Relaxed structures: Sc5Al3N8

One point defect at a time was put into Sc5Al3N8: N vacancy (site 5 of 6); Sc vacancy (site 1 of 4); Sc vacancy (site 3 of 4). The perfect cell has 32 atoms. Its lattice was held, and the atoms relaxed.

A neutral N vacancy (site 5 of 6) in Sc5Al3N8 (P4mm), 32-atom cell, spin-polarized, relaxed in r2SCAN:
{"group": "I4mm", "cell": {"a": 6.212, "c": 17.184}, "sites": [["Al", "2a", 0, 0, 0.368], ["Al", "2a", 0, 0, 0.8712], ["Al", "8c", 0.2488, 0.2488, 0.252], ["N", "2a", 0, 0, 0.2563], ["N", "2a", 0, 0, 0.7583], ["N", "2a", 0, 0, 0.9926], ["N", "4b", 0, 0.5, 0.2501], ["N", "4b", 0, 0.5, 0.4991], ["N", "8c", 0.2494, 0.2494, 0.6319], ["N", "8c", 0.2496, 0.2496, 0.3682], ["Sc", "2a", 0, 0, 0.1314], ["Sc", "2a", 0, 0, 0.6369], ["Sc", "4b", 0, 0.5, 0.1278], ["Sc", "4b", 0, 0.5, 0.3707], ["Sc", "8c", 0.2454, 0.2454, 0.9969]]}

A neutral N vacancy (site 5 of 6) in Sc5Al3N8 (P4mm), 32-atom cell, spin-polarized, relaxed in PBEsol:
{"group": "I4mm", "cell": {"a": 6.179, "c": 17.133}, "sites": [["Al", "2a", 0, 0, 0.3692], ["Al", "2a", 0, 0, 0.8718], ["Al", "8c", 0.2486, 0.2486, 0.2519], ["N", "2a", 0, 0, 0.2562], ["N", "2a", 0, 0, 0.7581], ["N", "2a", 0, 0, 0.9939], ["N", "4b", 0, 0.5, 0.25], ["N", "4b", 0, 0.5, 0.499], ["N", "8c", 0.2493, 0.2493, 0.6309], ["N", "8c", 0.2498, 0.2498, 0.3689], ["Sc", "2a", 0, 0, 0.1307], ["Sc", "2a", 0, 0, 0.6367], ["Sc", "4b", 0, 0.5, 0.1272], ["Sc", "4b", 0, 0.5, 0.371], ["Sc", "8c", 0.2455, 0.2455, 0.9972]]}

A neutral Sc vacancy (site 1 of 4) in Sc5Al3N8 (P4mm), 32-atom cell, spin-polarized, relaxed in r2SCAN:
31
Lattice="4.3925 4.3925 0 4.3925 -4.3925 0 0 4.3925 -8.5922" pbc="T T T"
N 4.393 4.495 -8.583
N 4.393 8.682 -8.583
Sc 2.196 4.393 -8.534
Sc 6.589 4.393 -8.534
Sc 4.393 6.589 -8.53
N 2.127 2.196 -8.443
N 6.658 2.196 -8.443
Sc 4.393 0.061 -6.413
Al 2.27 2.196 -6.404
Al 6.515 2.196 -6.404
Sc 4.393 4.332 -6.413
N 2.196 4.393 -6.328
N 6.589 4.393 -6.328
N 4.393 6.589 -6.312
N 4.393 2.196 -6.216
N 2.205 2.196 -4.417
N 6.58 2.196 -4.417
Al 4.393 6.589 -4.383
N 4.393 0.021 -4.304
Al 4.393 2.196 -4.276
Al 2.196 4.393 -4.339
N 4.393 4.371 -4.304
Al 6.589 4.393 -4.339
N 4.393 -2.196 -2.452
N 2.196 0 -2.258
N 6.589 0 -2.258
N 4.393 2.196 -2.284
Sc 4.393 -0.042 -2.176
Sc 2.157 2.196 -2.223
Sc 6.628 2.196 -2.223
Sc 4.393 4.435 -2.176

A neutral Sc vacancy (site 1 of 4) in Sc5Al3N8 (P4mm), 32-atom cell, spin-polarized, relaxed in PBEsol (doubtful):
31
Lattice="4.3693 4.3693 0 4.3693 -4.3693 0 0 4.3693 -8.5666" pbc="T T T"
N 4.369 4.465 -8.555
N 4.369 8.643 -8.555
Sc 2.185 4.369 -8.516
Sc 6.554 4.369 -8.516
Sc 4.369 6.554 -8.507
N 2.251 6.554 -8.444
N 6.487 6.554 -8.444
Sc 4.369 0.064 -6.397
Al 2.256 2.185 -6.396
Al 6.483 2.185 -6.396
Sc 4.369 4.305 -6.397
N 2.185 4.369 -6.322
N 6.554 4.369 -6.322
N 4.369 6.554 -6.305
N 4.369 2.185 -6.204
N 2.192 2.185 -4.397
N 6.547 2.185 -4.397
Al 4.369 6.554 -4.364
N 4.369 0.013 -4.287
Al 4.369 2.185 -4.269
Al 2.185 4.369 -4.321
N 4.369 4.357 -4.287
Al 6.554 4.369 -4.321
N 4.369 -2.185 -2.425
N 4.369 2.185 -2.268
N 2.185 0 -2.236
Sc 4.369 -0.041 -2.162
N 6.554 0 -2.236
Sc 2.147 2.185 -2.203
Sc 6.592 2.185 -2.203
Sc 4.369 4.41 -2.162

A neutral Sc vacancy (site 3 of 4) in Sc5Al3N8 (P4mm), 32-atom cell, spin-polarized, relaxed in r2SCAN:
{"group": "I4mm", "cell": {"a": 6.212, "c": 17.184}, "sites": [["Al", "4b", 0, 0.5, 0.3703], ["Al", "8c", 0.2415, 0.2415, 0.755], ["N", "2a", 0, 0, 0.0067], ["N", "2a", 0, 0, 0.251], ["N", "2a", 0, 0, 0.4996], ["N", "2a", 0, 0, 0.7528], ["N", "4b", 0, 0.5, 0.2574], ["N", "4b", 0, 0.5, 0.4912], ["N", "8c", 0.2435, 0.2435, 0.3669], ["N", "8c", 0.2479, 0.2479, 0.6344], ["Sc", "2a", 0, 0, 0.131], ["Sc", "2a", 0, 0, 0.37], ["Sc", "2a", 0, 0, 0.6243], ["Sc", "4b", 0, 0.5, 0.132], ["Sc", "8c", 0.2438, 0.2438, 0.9918]]}

A neutral Sc vacancy (site 3 of 4) in Sc5Al3N8 (P4mm), 32-atom cell, spin-polarized, relaxed in PBEsol:
{"group": "I4mm", "cell": {"a": 6.179, "c": 17.133}, "sites": [["Al", "4b", 0, 0.5, 0.371], ["Al", "8c", 0.2393, 0.2393, 0.7549], ["N", "2a", 0, 0, 0.0063], ["N", "2a", 0, 0, 0.2507], ["N", "2a", 0, 0, 0.4991], ["N", "2a", 0, 0, 0.7515], ["N", "4b", 0, 0.5, 0.2569], ["N", "4b", 0, 0.5, 0.4927], ["N", "8c", 0.2433, 0.2433, 0.3677], ["N", "8c", 0.2483, 0.2483, 0.6327], ["Sc", "2a", 0, 0, 0.1306], ["Sc", "2a", 0, 0, 0.3703], ["Sc", "2a", 0, 0, 0.625], ["Sc", "4b", 0, 0.5, 0.131], ["Sc", "8c", 0.2443, 0.2443, 0.9929]]}
